Relaxed structures: HfVMo2

In HfVMo2, every Hf atom was replaced by Zr or La. Each began in the structure of HfVMo2, and the atoms and the lattice relaxed within its symmetry.

LaVMo2 (P2/m), held on the lattice of HfVMo2, relaxed in PBEsol:
{"group": "P2/m", "cell": {"a": 2.851, "b": 4.308, "c": 5.244, "beta": 99.61}, "sites": [["La", "1f", 0, 0.5, 0.5], ["Mo", "2m", 0.2308, 0, 0.2362], ["V", "1e", 0.5, 0.5, 0]]}
